Crystal record: Ni4SnBi12 (Im-3)

The starting structure is that of Co4SnSb12 (Im-3), with Co replaced by Ni, and Sb replaced by Bi.

Method
VASP relaxed the atoms and the lattice in PBE, with PBE PAW potentials (Ni_pv, Sn_d, Bi), a 520 eV cutoff, Gaussian smearing of 0.1 eV and 4×4×4 k-points along the computed cell's own vectors. The spins are collinear and spin–orbit coupling is left out, so no moment has an orbital part. An atom's moment is the part within a sphere round it, so the atoms' moments needn't add up to the cell's.

Computing times, on virtual CPUs of a shared Intel Xeon server
Method | k-points | Work | Runs | Total CPU time
PBE (VASP) | 4×4×4 | 1 cell of 17 atoms, relaxed | 4 | 78 min
A total includes any relaxation, mostly from another method's geometry, and further runs for band edges, spin states, other properties or references, whose cells and meshes can differ.

The PBE formation energy is against the pure elements, each relaxed by the same method, and has no fitted corrections. In a test on known compounds, such values lay typically 0.05 eV per atom from measured enthalpies, and over 0.18 in one case of ten. It doesn't show whether the crystal is stable against other compounds.

Structure
The crystal is cubic (Im-3). Its 17-atom cell in extended XYZ format, in Å:
17
Lattice="-4.8532 4.8532 4.8532 4.8532 -4.8532 4.8532 4.8532 4.8532 -4.8532" pbc="T T T"
Ni -2.427 2.427 2.427
Ni 2.427 2.427 -2.427
Ni 2.427 -2.427 2.427
Ni 2.427 2.427 2.427
Sn 0 0 0
Bi -1.658 4.853 3.27
Bi 1.583 6.511 0
Bi 4.853 3.27 1.658
Bi 3.27 1.658 4.853
Bi 0 1.583 3.195
Bi 3.27 -1.658 4.853
Bi 4.853 3.27 -1.658
Bi 0 1.583 6.511
Bi 1.583 3.195 0
Bi 1.658 4.853 3.27
Bi 3.195 0 1.583
Bi 6.511 0 1.583

Spin moments in μB, in the same order of atoms:
PBE: 0.00 0.00 0.00 0.00 0.00 0.00 0.00 0.00 0.00 0.00 0.00 0.00 0.00 0.00 0.00 0.00 0.00

Results
Net spin moment of the 17-atom cell: PBE gives 0.00 μB
Formation energy: PBE gives 0.005 eV/atom
Volume: PBE gives 26.90 Å³ per atom

In PBE the state given has no atom with a moment of 0.1 μB or more, and no gap or one of under 0.1 eV. Its spins started with sizes of 1.5 μB on Ni. The crystal was first relaxed from a start with parallel spins, and two other patterns of signs were then tried at that geometry. Both ended with much the same moments as the first. An order that wasn't tried may lie lower. The relaxation kept the symmetry of the atoms and their starting spins. Any distortions of under 0.02 Å were then averaged out.